K6AsSb (P-6m2)

This crystal was derived from Rb6AsSb (P-6m2; itself made from Rb3As by substitution) by replacing Rb by K.

How was it computed?
The geometry is from PBEsol (Quantum ESPRESSO, 45 Ry cutoff) under symmetry constraints. Single-point runs followed with r2SCAN (VASP). Values from the machine-learned potential PET-OMat-S follow a separate relaxation.

Computing times, on virtual CPUs of a shared server
Method | k-points | One run
PBEsol (Quantum ESPRESSO) | 7×7×3 | 2.9 min on 4 CPUs
r2SCAN (VASP) | 7×7×3 | not given
PET-OMat-S | n/a | under 1 s on 1 CPU
One run is the wall time to compute the 8-atom cell from scratch, at fixed geometry with those k-points, plus any analysis of its bands, orbitals and charges, which differs between methods.

What does the calculation predict?
Property | Method and value
Band gap (eV) | PBEsol gives 0.27, r2SCAN gives 0.67
Formation energy (eV/atom) | PBEsol gives −0.362, PET-OMat-S gives −0.363
Volume per atom (Å³) | PBEsol gives 38.61, PET-OMat-S gives 41.56
Bulk modulus (GPa) | PET-OMat-S gives 12

What is known of its stability?
At 0 K, PET-OMat-S finds a vibration that is very soft or unstable.

Where are the atoms?
The crystal is hexagonal (P-6m2). Its primitive cell in POSCAR format:
K6AsSb
1.0
5.8627 0 0
-2.9314 5.0772 0
0 0 10.3755
As K Sb
1 6 1
Direct
0.3333 0.6667 0
0.3333 0.6667 0.325
0.6667 0.3333 0.8361
0.6667 0.3333 0.1639
0.3333 0.6667 0.675
0 0 0.5
0 0 0
0.6667 0.3333 0.5